Relaxed structures: In2Al2P3As

Biaxial strain was applied to In2Al2P3As in the (0001) plane. Positive strain is tensile. The atoms and the rest of the lattice relaxed, so that the only stress is the imposed one.

In2Al2P3As (R3m), -1.2% biaxial strain in the (0001) plane, relaxed in PBE (VASP):
{"group": "R3m", "cell": {"a": 4.042, "c": 40.333}, "sites": [["Al", "3a", 0, 0, 0.2482], ["Al", "3a", 0, 0, 0.7504], ["As", "3a", 0, 0, 0.9352], ["In", "3a", 0, 0, 0.0012], ["In", "3a", 0, 0, 0.4989], ["P", "3a", 0, 0, 0.1894], ["P", "3a", 0, 0, 0.4349], ["P", "3a", 0, 0, 0.6917]]}

In2Al2P3As (R3m), -2.4% biaxial strain in the (0001) plane, relaxed in PBE (VASP):
{"group": "R3m", "cell": {"a": 3.993, "c": 40.602}, "sites": [["Al", "3a", 0, 0, 0.2497], ["Al", "3a", 0, 0, 0.752], ["As", "3a", 0, 0, 0.0645], ["In", "3a", 0, 0, 0.5014], ["In", "3a", 0, 0, 0.9991], ["P", "3a", 0, 0, 0.308], ["P", "3a", 0, 0, 0.5648], ["P", "3a", 0, 0, 0.8103]]}

In2Al2P3As (R3m), -3.6% biaxial strain in the (0001) plane, relaxed in PBE (VASP):
{"group": "R3m", "cell": {"a": 3.944, "c": 40.885}, "sites": [["Al", "3a", 0, 0, 0.2477], ["Al", "3a", 0, 0, 0.7501], ["As", "3a", 0, 0, 0.9358], ["In", "3a", 0, 0, 0.0006], ["In", "3a", 0, 0, 0.4982], ["P", "3a", 0, 0, 0.19], ["P", "3a", 0, 0, 0.4354], ["P", "3a", 0, 0, 0.6923]]}

In2Al2P3As (R3m), -3.6% biaxial strain in the (0001) plane, other dimensions held, relaxed in PBE (VASP):
{"group": "R3m", "cell": {"a": 3.944, "c": 40.074}, "sites": [["Al", "3a", 0, 0, 0.248], ["Al", "3a", 0, 0, 0.7504], ["As", "3a", 0, 0, 0.9355], ["In", "3a", 0, 0, 0.0007], ["In", "3a", 0, 0, 0.4984], ["P", "3a", 0, 0, 0.1898], ["P", "3a", 0, 0, 0.4351], ["P", "3a", 0, 0, 0.6921]]}
